Relaxed structures: Nb2V3Ru3

In Nb2V3Ru3, every V atom was replaced by Ti, Mn, Mo or Ta. Each began in the structure of Nb2V3Ru3, and the atoms and the lattice relaxed within its symmetry.

Ti3Nb2Ru3 (Cmmm), relaxed in PBEsol (VASP):
{"group": "Cmmm", "cell": {"a": 6.221, "b": 8.683, "c": 4.456}, "sites": [["Nb", "4e", 0.25, 0.25, 0], ["Ru", "2b", 0, 0.5, 0], ["Ru", "4j", 0, 0.2488, 0.5], ["Ti", "2a", 0, 0, 0], ["Ti", "4h", 0.246, 0.5, 0.5]]}

Mn3Nb2Ru3 (Cmmm), spin-polarized, relaxed in PBEsol (VASP):
{"group": "Cmmm", "cell": {"a": 6.234, "b": 8.398, "c": 4.229}, "sites": [["Mn", "2a", 0, 0, 0], ["Mn", "4h", 0.2393, 0, 0.5], ["Nb", "4e", 0.25, 0.25, 0], ["Ru", "2b", 0, 0.5, 0], ["Ru", "4j", 0, 0.2522, 0.5]]}

Nb2Mo3Ru3 (Cmmm), relaxed in PBEsol (VASP):
{"group": "Cmmm", "cell": {"a": 6.432, "b": 8.773, "c": 4.302}, "sites": [["Mo", "2a", 0, 0, 0], ["Mo", "4h", 0.2287, 0, 0.5], ["Nb", "4e", 0.25, 0.25, 0], ["Ru", "2b", 0, 0.5, 0], ["Ru", "4j", 0, 0.2768, 0.5]]}

Ta3Nb2Ru3 (Cmmm), relaxed in PBEsol (VASP):
{"group": "Cmmm", "cell": {"a": 6.345, "b": 8.9, "c": 4.503}, "sites": [["Nb", "4e", 0.25, 0.25, 0], ["Ru", "2b", 0, 0.5, 0], ["Ru", "4j", 0, 0.2538, 0.5], ["Ta", "2a", 0, 0, 0], ["Ta", "4h", 0.2484, 0.5, 0.5]]}

Mn3Nb2Ru3 (Cmmm), held on the lattice of Nb2V3Ru3, spin-polarized, relaxed in r2SCAN (VASP):
{"group": "Cmmm", "cell": {"a": 6.167, "b": 8.667, "c": 4.346}, "sites": [["Mn", "2a", 0, 0, 0], ["Mn", "4h", 0.2447, 0.5, 0.5], ["Nb", "4e", 0.25, 0.25, 0], ["Ru", "2b", 0, 0.5, 0], ["Ru", "4j", 0, 0.2474, 0.5]]}

Mn3Nb2Ru3 (Cmmm), held on the lattice of Nb2V3Ru3, spin-polarized, relaxed in PBEsol (VASP):
{"group": "Cmmm", "cell": {"a": 6.128, "b": 8.604, "c": 4.313}, "sites": [["Mn", "2a", 0, 0, 0], ["Mn", "4h", 0.2401, 0, 0.5], ["Nb", "4e", 0.25, 0.25, 0], ["Ru", "2b", 0, 0.5, 0], ["Ru", "4j", 0, 0.2526, 0.5]]}
